Tetragonal Hf2Zr3TaCu2 from first principles

Hf2Zr3TaCu2 was built from HfZr2Cu (P4/mmm) by replacing 25% of the Zr by Ta in an ordered pattern.

How was it computed?
The DFT code relaxed the cell in r2SCAN, with the DFT code's soft PAW datasets, plane waves to 500 eV, Gaussian smearing of 0.1 eV. A copy was also relaxed with PBEsol and the machine-learned potential PET-OMat-S.

Computing times, on virtual CPUs of a shared AMD EPYC server
Method | k-points | One run
r2SCAN | 8×8×8 | 92 s on 1 CPU
PBEsol | 8×8×8 | 63 s on 1 CPU
r2SCAN+SOC | 8×8×8 | 2.6 min on 2 CPUs
PET-OMat-S | n/a | under 1 s on 1 CPU
One run is the wall time to compute the 8-atom cell from scratch, at fixed geometry with those k-points, plus any analysis of its bands, orbitals and charges, which differs between methods.

The density of states is a broadened average over interpolated bands, and can be 20% or more from the value at the Fermi level itself.

Where are the atoms?
data_Hf2Zr3TaCu2
_symmetry_space_group_name_H-M 'I4mm'
_symmetry_Int_Tables_number 107
_cell_length_a 4.431
_cell_length_b 4.431
_cell_length_c 15.78
_cell_angle_alpha 90
_cell_angle_beta 90
_cell_angle_gamma 90
loop_
_atom_site_label
_atom_site_fract_x
_atom_site_fract_y
_atom_site_fract_z
Cu1 0 0.5 0.244
Ta1 0 0 0.1366
Zr1 0 0 0.6423
Zr2 0 0 0.3607
Zr3 0 0 0.8629
Hf1 0 0.5 0.0048

What does the calculation predict?
Property | Method and value
Formation energy (eV/atom) | r2SCAN gives −0.009, PBEsol gives −0.017, PET-OMat-S gives −0.037
Volume per atom (Å³) | r2SCAN gives 19.36, PBEsol gives 18.77, PET-OMat-S gives 19.48
Bulk modulus (GPa) | PBEsol gives 127, PET-OMat-S gives 113
Density of states within 0.4 eV of E_F (states/eV per atom) | r2SCAN gives 0.87, PBEsol gives 0.92
Shear modulus (GPa) | PBEsol gives 46, PET-OMat-S gives 54
Debye temperature from elasticity (K) | PBEsol gives 265, PET-OMat-S gives 287

It has no band gap in r2SCAN.

What is known of its stability?
At 0 K, r2SCAN finds no imaginary vibration at the zone centre. Its r2SCAN energy of mixing from HfZr2Cu and HfTa2Cu in the P4/mmm structure is +22 meV/atom.